Relaxed structures: SnCu

The outermost plane of Sn on both faces of a (10-10) film of SnCu was replaced by Al, Ti or Bi. The film has 12 atoms in its cell. They relaxed, at the in-plane lattice that an earlier step gave it.

A (10-10) film of SnCu, about 11 Å thick, relaxed in PBEsol:
12
Lattice="4.1226 0 0 0 4.9675 0 0 0 22.5258" pbc="T T F"
Sn 0 1.242 6.717
Cu 2.061 0 7.762
Cu 2.061 2.483 7.762
Sn 0 3.726 8.819
Sn 2.061 1.242 10.116
Cu 0 0 11.263
Cu 0 2.484 11.263
Sn 2.061 3.726 12.41
Sn 0 1.242 13.707
Cu 2.061 0 14.764
Cu 2.061 2.484 14.764
Sn 0 3.726 15.809

A (10-10) film of SnCu, about 11 Å thick, with Al for the outermost Sn, relaxed in PBEsol:
12
Lattice="4.1226 0 0 0 4.9675 0 0 0 22.0933" pbc="T T F"
Al 0 1.242 7.006
Cu 2.061 0.015 7.498
Cu 2.061 2.469 7.498
Sn 0 3.726 8.565
Sn 2.061 1.242 9.92
Cu 0 0 11.047
Cu 0 2.484 11.047
Sn 2.061 3.726 12.173
Sn 0 1.242 13.529
Cu 2.061 2.499 14.595
Cu 2.061 4.952 14.595
Al 0 3.726 15.087

A (10-10) film of SnCu, about 11 Å thick, with Ti for the outermost Sn, relaxed in PBEsol:
12
Lattice="4.1226 0 0 0 4.9675 0 0 0 22.0933" pbc="T T F"
Cu 2.061 2.498 7.44
Cu 2.061 4.954 7.44
Ti 0 1.242 8.154
Sn 0 3.726 8.601
Sn 2.061 1.242 10.032
Cu 0 0 11.047
Cu 0 2.484 11.047
Sn 2.061 3.726 12.061
Sn 0 1.242 13.493
Ti 0 3.726 13.94
Cu 2.061 0.014 14.654
Cu 2.061 2.47 14.654

A (10-10) film of SnCu, about 11 Å thick, with Bi for the outermost Sn, relaxed in PBEsol:
12
Lattice="4.1226 0 0 0 4.9675 0 0 0 22.0933" pbc="T T F"
Bi 0 1.242 6.324
Cu 2.061 0.009 7.57
Cu 2.061 2.475 7.57
Sn 0 3.726 8.575
Sn 2.061 1.242 9.948
Cu 0 0 11.047
Cu 0 2.484 11.047
Sn 2.061 3.726 12.145
Sn 0 1.242 13.518
Cu 2.061 2.493 14.524
Cu 2.061 4.959 14.524
Bi 0 3.726 15.769
